Computed properties of NiSbSe4 (C2/m)

NiSbSe4 was derived from RhSbSe4 (C2/m) by replacing Rh by Ni.

Structure relaxed by rVV10 in our DFT code. Also run on that structure: the hybrid HSE06 (our DFT code).

Computing times, on virtual CPUs of a shared AMD EPYC server
Method | k-points | One run
rVV10 (our DFT code) | 11×11×6 | 81 s on 1 CPU
r2SCAN+rVV10 (VASP) | 11×11×6 | not given
HSE06 (our DFT code) | 10×10×6 | 1.8 min on 12 CPUs
One run is the wall time to compute the 6-atom cell from scratch, at fixed geometry with those k-points, plus any analysis of its bands, orbitals and charges, which differs between methods.

The properties listed below are for a state with no moment on Ni. HSE06 tends to make a metal's bands too wide and its moments too large, so a GGA is often nearer to measurement. The density of states is a broadened average over interpolated bands, and can be 20% or more from the value at the Fermi level itself. The geometry comes from the rVV10 functional, which tends to make lattice constants too large, by up to about 3%.

{"space_group": "C2/m (No. 12)", "abc_angstrom": [11.337, 3.795, 6.585], "angles": [90, 99.13, 90], "sites": [["Se", "4i", 0.1395, 0, 0.3309], ["Se", "4i", 0.3787, 0, 0.0943], ["Ni", "2a", 0, 0, 0], ["Sb", "2d", 0, 0.5, 0.5]]}

Property | Method and value
Formation energy (eV/atom) | rVV10 gives −0.136
Volume per atom (Å³) | rVV10 gives 23.31
Density of states at E_F (states/eV per atom) | rVV10 gives 0.61, HSE06 gives 0.42

It has no band gap in rVV10, and the states at the Fermi level are mainly Se p and Ni d. It has none in HSE06 either.